Crystal record: IrNi2 (I4/mmm)

The starting structure is a calculated one from the Alexandria database (agm003158208).

Method
We optimised the atoms and lattice with plane-wave PBEsol in our DFT code, keeping the symmetry. For comparison we relaxed it with the machine-learned potential MACE-MPA-0, the hybrid HSE06 (our DFT code) and the hybrid HISS (our DFT code).

Computing times, on virtual CPUs of a shared AMD EPYC server
Method | k-points | One run
PBEsol (our DFT code) | 13×13×13 | 19 s on 1 CPU
OFR2 (VASP) | 13×13×13 | not given
r2SCAN (Quantum ESPRESSO) | 13×13×13 | not given
HSE06 (our DFT code) | 12×12×12 | 31 s on 6 CPUs
HISS (our DFT code) | 12×12×12 | 34 s on 6 CPUs
MACE-MPA-0 | n/a | under 1 s on 1 CPU
One run is the wall time to compute the 3-atom cell from scratch, at fixed geometry with those k-points, plus any analysis of its bands, orbitals and charges, which differs between methods.

The properties listed below are for a state with no moment on Ni. HSE06 tends to make a metal's bands too wide and its moments too large, so a GGA is often nearer to measurement. HISS tends to make a metal's bands too wide and its moments too large, so a GGA is often nearer to measurement. HISS is a doubly range-separated hybrid on PBE, with exact exchange only at middle range. The density of states is a broadened average over interpolated bands, and can be 20% or more from the value at the Fermi level itself.

Structure
The crystal is tetragonal, I4/mmm (No. 139), with a = 2.608 Å, c = 10.332 Å. Its sites are Ni 4e (0, 0, 0.3300); Ir 2a (0, 0, 0).

Stability
At 0 K, PBEsol finds no imaginary vibration at the zone centre. In PBEsol it is unstable against its elements.

Properties
Method | Formation energy (eV/atom) | Bulk modulus (GPa) | Density of states within 0.4 eV of E_F (states/eV per atom) | Shear modulus (GPa)
PBEsol | 0.060 | 273 | 1.69 | 126
MACE-MPA-0 | 0.056 | 251 | n/a | 105
HSE06 | 0.221 | 265 | 0.89 | 110
HISS | n/a | 277 | 0.73 | 117